Crystal record: Hf2WVO8 (Cmmm)

Hf2WVO8 was built from Hf2WTiO8 (Cmmm; itself made from TiO2 by substitution) by replacing Ti by V.

We optimised the atoms and lattice with plane-wave LDA in VASP, keeping the symmetry. For comparison we relaxed it with the machine-learned potential PET-OMat-S.

Computing times, on virtual CPUs of a shared server
Method | k-points | One run
LDA (VASP) | 6×6×5 | 3.3 min on 4 CPUs
PET-OMat-S | n/a | under 1 s on 1 CPU
One run is the wall time to compute the 12-atom cell from scratch, at fixed geometry with those k-points, plus any analysis of its bands, orbitals and charges, which differs between methods.

LDA often misses the gap of magnetic compounds like this one. The density of states is a broadened average over interpolated bands, and can be 20% or more from the value at the Fermi level itself. The spins were started parallel, and another order may lie lower.

The crystal is orthorhombic (Cmmm). Its primitive cell in extended XYZ format, in Å:
12
Lattice="-3.3508 3.3096 0 3.3508 3.3096 0 0 0 -6.1483" pbc="T T T"
O 0 4.649 0
O 2.068 3.31 -1.604
O -2.068 3.31 -1.604
O 0 1.97 0
O 0 4.66 -3.074
O 2.068 3.31 -4.545
O -2.068 3.31 -4.545
O 0 1.959 -3.074
V 0 0 0
Hf 0 3.31 -1.501
Hf 0 3.31 -4.647
W 0 0 -3.074

Formation energy (eV/atom): LDA gives −3.137
Spin moment per atom (μB): LDA gives 0.21
Volume per atom (Å³): LDA gives 11.36, PET-OMat-S gives 12.13
Bulk modulus (GPa): PET-OMat-S gives 207
Density of states within 0.4 eV of E_F (states/eV per atom): LDA gives 0.55

It has no band gap in LDA, and the states at the Fermi level are mainly V d and W d.

At 0 K, PET-OMat-S finds no imaginary vibration in a supercell of 48 atoms.